Relaxed structures: Y5Ag2In

One point defect at a time was put into Y5Ag2In: Y vacancy (14-fold site); In vacancy; O interstitial. The perfect cell has 32 atoms. Its lattice was held, and the atoms relaxed.

Y5Ag2In (I4/mcm), relaxed in r2SCAN:
{"group": "I4/mcm", "cell": {"a": 8.036, "c": 13.5}, "sites": [["Ag", "8h", 0.1324, 0.3676, 0.5], ["In", "4a", 0, 0, 0.25], ["Y", "4c", 0, 0, 0], ["Y", "16l", 0.1568, 0.3432, 0.1485]]}

Y5Ag2In (I4/mcm), relaxed in PBEsol:
{"group": "I4/mcm", "cell": {"a": 7.949, "c": 13.243}, "sites": [["Ag", "8h", 0.1316, 0.3684, 0.5], ["In", "4a", 0, 0, 0.25], ["Y", "4c", 0, 0, 0], ["Y", "16l", 0.1569, 0.3431, 0.1484]]}

Y5Ag2In (I4/mcm), relaxed in r2SCAN+D3(BJ)-ATM:
{"group": "I4/mcm", "cell": {"a": 8.002, "c": 13.432}, "sites": [["Ag", "8h", 0.1326, 0.3674, 0.5], ["In", "4a", 0, 0, 0.25], ["Y", "4c", 0, 0, 0], ["Y", "16l", 0.1567, 0.3433, 0.1489]]}

A neutral Y vacancy (14-fold site) in Y5Ag2In (I4/mcm), 32-atom cell, relaxed in r2SCAN:
{"group": "P4/m", "cell": {"a": 8.036, "c": 13.5}, "sites": [["Ag", "4j", 0.1414, 0.6202, 0], ["Ag", "4k", 0.1312, 0.3669, 0.5], ["In", "2g", 0, 0, 0.2573], ["In", "2h", 0.5, 0.5, 0.2464], ["Y", "1b", 0, 0, 0.5], ["Y", "1c", 0.5, 0.5, 0], ["Y", "1d", 0.5, 0.5, 0.5], ["Y", "8l", 0.1457, 0.33, 0.1458], ["Y", "8l", 0.161, 0.6523, 0.3492]]}

A neutral Y vacancy (14-fold site) in Y5Ag2In (I4/mcm), 32-atom cell, relaxed in PBEsol:
{"group": "P4/m", "cell": {"a": 7.949, "c": 13.243}, "sites": [["Ag", "4j", 0.1408, 0.6193, 0], ["Ag", "4k", 0.1298, 0.3665, 0.5], ["In", "2g", 0, 0, 0.2584], ["In", "2h", 0.5, 0.5, 0.2448], ["Y", "1b", 0, 0, 0.5], ["Y", "1c", 0.5, 0.5, 0], ["Y", "1d", 0.5, 0.5, 0.5], ["Y", "8l", 0.144, 0.3266, 0.145], ["Y", "8l", 0.1631, 0.65, 0.349]]}

A neutral Y vacancy (14-fold site) in Y5Ag2In (I4/mcm), 32-atom cell, relaxed in r2SCAN+D3(BJ)-ATM:
{"group": "P4/m", "cell": {"a": 8.002, "c": 13.432}, "sites": [["Ag", "4j", 0.1413, 0.621, 0], ["Ag", "4k", 0.1313, 0.3667, 0.5], ["In", "2g", 0, 0, 0.2571], ["In", "2h", 0.5, 0.5, 0.2462], ["Y", "1b", 0, 0, 0.5], ["Y", "1c", 0.5, 0.5, 0], ["Y", "1d", 0.5, 0.5, 0.5], ["Y", "8l", 0.1457, 0.3299, 0.1459], ["Y", "8l", 0.1611, 0.652, 0.3489]]}

A neutral In vacancy in Y5Ag2In (I4/mcm), 32-atom cell, relaxed in r2SCAN:
{"group": "P422", "cell": {"a": 8.036, "c": 13.5}, "sites": [["Ag", "8p", 0.1306, 0.3642, 0.2526], ["In", "1a", 0, 0, 0], ["In", "1c", 0.5, 0.5, 0], ["In", "1d", 0.5, 0.5, 0.5], ["Y", "2g", 0, 0, 0.2392], ["Y", "2h", 0.5, 0.5, 0.2508], ["Y", "8p", 0.1581, 0.3453, 0.8971], ["Y", "8p", 0.1607, 0.3483, 0.6026]]}

A neutral In vacancy in Y5Ag2In (I4/mcm), 32-atom cell, relaxed in PBEsol:
{"group": "P422", "cell": {"a": 7.949, "c": 13.243}, "sites": [["Ag", "8p", 0.13, 0.3659, 0.2527], ["In", "1a", 0, 0, 0], ["In", "1c", 0.5, 0.5, 0], ["In", "1d", 0.5, 0.5, 0.5], ["Y", "2g", 0, 0, 0.2415], ["Y", "2h", 0.5, 0.5, 0.2513], ["Y", "8p", 0.1581, 0.3443, 0.8968], ["Y", "8p", 0.1602, 0.3472, 0.6022]]}

A neutral In vacancy in Y5Ag2In (I4/mcm), 32-atom cell, relaxed in r2SCAN+D3(BJ)-ATM:
{"group": "P422", "cell": {"a": 8.002, "c": 13.432}, "sites": [["Ag", "8p", 0.1308, 0.3643, 0.2527], ["In", "1a", 0, 0, 0], ["In", "1c", 0.5, 0.5, 0], ["In", "1d", 0.5, 0.5, 0.5], ["Y", "2g", 0, 0, 0.2399], ["Y", "2h", 0.5, 0.5, 0.2509], ["Y", "8p", 0.1579, 0.3451, 0.8973], ["Y", "8p", 0.1603, 0.3477, 0.6021]]}

A neutral O interstitial in Y5Ag2In (I4/mcm), 32-atom cell, relaxed in r2SCAN:
{"group": "P-42m", "cell": {"a": 8.036, "c": 13.5}, "sites": [["Ag", "4n", 0.1334, 0.1334, 0.2526], ["Ag", "4n", 0.367, 0.367, 0.7472], ["In", "2e", 0, 0.5, 0], ["In", "2f", 0, 0.5, 0.5], ["O", "1a", 0, 0, 0], ["Y", "4m", 0, 0.5, 0.2523], ["Y", "4n", 0.1563, 0.1563, 0.9006], ["Y", "4n", 0.1571, 0.1571, 0.6004], ["Y", "4n", 0.344, 0.344, 0.3995], ["Y", "4n", 0.348, 0.348, 0.1037]]}

A neutral O interstitial in Y5Ag2In (I4/mcm), 32-atom cell, relaxed in PBEsol:
{"group": "P-42m", "cell": {"a": 7.949, "c": 13.243}, "sites": [["Ag", "4n", 0.1324, 0.1324, 0.2526], ["Ag", "4n", 0.368, 0.368, 0.7469], ["In", "2e", 0, 0.5, 0], ["In", "2f", 0, 0.5, 0.5], ["O", "1a", 0, 0, 0], ["Y", "4m", 0, 0.5, 0.2522], ["Y", "4n", 0.1572, 0.1572, 0.6006], ["Y", "4n", 0.1572, 0.1572, 0.9005], ["Y", "4n", 0.3434, 0.3434, 0.3994], ["Y", "4n", 0.3475, 0.3475, 0.1037]]}

A neutral O interstitial in Y5Ag2In (I4/mcm), 32-atom cell, relaxed in r2SCAN+D3(BJ)-ATM:
{"group": "P-42m", "cell": {"a": 8.002, "c": 13.432}, "sites": [["Ag", "4n", 0.1335, 0.1335, 0.2527], ["Ag", "4n", 0.367, 0.367, 0.7471], ["In", "2e", 0, 0.5, 0], ["In", "2f", 0, 0.5, 0.5], ["O", "1a", 0, 0, 0], ["Y", "4m", 0, 0.5, 0.2524], ["Y", "4n", 0.1567, 0.1567, 0.9005], ["Y", "4n", 0.157, 0.157, 0.6001], ["Y", "4n", 0.3439, 0.3439, 0.3999], ["Y", "4n", 0.348, 0.348, 0.1034]]}
